Cubic BaLaSc2O6 from first principles

This crystal was modelled from BaLaAl2O6 (Fm-3m; itself made from BaLaFe2O6 by substitution) by replacing Al by Sc.

How was it computed?
Our DFT code relaxed the cell in r2SCAN, with our DFT code's soft PAW datasets, plane waves to 500 eV, Gaussian smearing of 0.1 eV. A copy was also relaxed with the hybrid HSE06 (our DFT code), PBEsol (our DFT code) and the machine-learned potential SevenNet-l3i5.

Computing times, on virtual CPUs of a shared AMD EPYC server
Method | k-points | One run
r2SCAN (our DFT code) | 7×7×7 | 27 s on 1 CPU
r2SCAN (VASP) | 7×7×7 | not given
PBEsol (our DFT code) | 7×7×7 | 18 s on 1 CPU
r2SCAN (our DFT code, second run) | 7×7×7 | 13 s on 1 CPU
OFR2 (VASP) | 7×7×7 | not given
HSE06 (our DFT code) | 7×7×7 | 35 s on 6 CPUs
SevenNet-l3i5 | n/a | under 1 s on 1 CPU
One run is the wall time to compute the 10-atom cell from scratch, at fixed geometry with those k-points, plus any analysis of its bands, orbitals and charges, which differs between methods.

A machine-learned potential finds that this structure, once disturbed, distorts and gains at least 86 meV per atom. HSE06 tends to make a metal's bands too wide and its moments too large, so a GGA is often nearer to measurement. The density of states is a broadened average over interpolated bands, and can be 20% or more from the value at the Fermi level itself.

Where are the atoms?
The crystal is cubic (Fm-3m). Its primitive cell in POSCAR format:
BaLaSc2O6
1.0
0 4.1079 4.1079
4.1079 0 4.1079
4.1079 4.1079 0
O Sc Ba La
6 2 1 1
Direct
0 0 0.5
0.5 0.5 0
0 0.5 0
0.5 0 0.5
0.5 0 0
0 0.5 0.5
0.75 0.75 0.75
0.25 0.25 0.25
0.5 0.5 0.5
0 0 0

What does the calculation predict?
Property | r2SCAN | HSE06 | PBEsol | SevenNet-l3i5
Formation energy (eV/atom) | −3.333 | −3.096 | −3.133 | −3.060
Volume per atom (Å³) | 13.86 | 13.81 | 13.57 | 14.23
Bulk modulus (GPa) | n/a | 149 | 148 | 144
Density of states at E_F (states/eV per atom) | 0.76 | 0.55 | 0.77 | n/a
Shear modulus (GPa) | n/a | 72 | 72 | 59
Debye temperature from elasticity (K) | n/a | 498 | 496 | 456
Highest phonon at Γ (cm⁻¹) | n/a | 763 | 756 | 745

It has no band gap in r2SCAN, and the states at the Fermi level are mainly O p. It has none in HSE06 either.

What is known of its stability?
At 0 K, PBEsol finds it unstable, with imaginary vibration at the zone centre (down to 218i cm⁻¹).